Crystal record: Ta2Nb2Mo3Pt (Pmmm)

Ta2Nb2Mo3Pt was derived from Nb4Mo3Ru (Pmmm) by replacing Ru by Pt, then replacing 50% of the Nb by Ta in an ordered pattern.

The geometry is from r2SCAN (our DFT code, 500 eV cutoff) under symmetry constraints. Values from the hybrid HSE06 (our DFT code) and PBEsol (our DFT code) follow a separate relaxation.

Computing times, on virtual CPUs of a shared AMD EPYC server
Method | k-points | One run
r2SCAN (our DFT code) | 12×8×4 | 94 s on 1 CPU
r2SCAN (VASP) | 12×8×4 | not given
PBEsol (our DFT code) | 12×8×4 | 54 s on 1 CPU
r2SCAN+D3(BJ)-ATM (our DFT code) | 12×8×4 | 66 s on 1 CPU
SCAN+rVV10 (VASP) | 12×8×4 | not given
HSEsol (our DFT code) | 10×7×3 | 1.8 min on 4 CPUs
HSE06 (our DFT code) | 10×7×3 | 66 s on 4 CPUs
One run is the wall time to compute the 8-atom cell from scratch, at fixed geometry with those k-points, plus any analysis of its bands, orbitals and charges, which differs between methods.

HSE06 tends to make a metal's bands too wide and its moments too large, so a GGA is often nearer to measurement. The density of states is a broadened average over interpolated bands, and can be 20% or more from the value at the Fermi level itself.

The crystal is orthorhombic (Pmmm). Its primitive cell in JSON:
{"lattice_angstrom": [[-3.2573, 0.0, 0.0], [0.0, -4.5288, 0.0], [0.0, 0.0, 9.0301]], "species": ["Ta", "Ta", "Nb", "Nb", "Mo", "Mo", "Mo", "Pt"], "fractional": [[0.0, 0.0, 0.0], [0.0, 0.0, 0.5], [0.0, 0.5, 0.2433], [0.0, 0.5, 0.7567], [0.5, 0.5, 0.0], [0.5, 0.0, 0.2566], [0.5, 0.0, 0.7434], [0.5, 0.5, 0.5]]}

Formation energy (eV/atom): r2SCAN gives −0.291, HSE06 gives −0.333, PBEsol gives −0.263
Volume per atom (Å³): r2SCAN gives 16.65, HSE06 gives 16.50, PBEsol gives 16.32
Bulk modulus (GPa): PBEsol gives 244
Density of states within 0.4 eV of E_F (states/eV per atom): r2SCAN gives 0.62, HSE06 gives 0.47, PBEsol gives 0.67
Shear modulus (GPa): PBEsol gives 94
Debye temperature from elasticity (K): PBEsol gives 352

It has no band gap in r2SCAN. It has none in HSEsol or HSE06 either.

At 0 K, r2SCAN finds no imaginary vibration at the zone centre, though the machine-learned potential MACE-MPA-0 finds it unstable, with imaginary vibration in a supercell of 64 atoms (down to 58i cm⁻¹).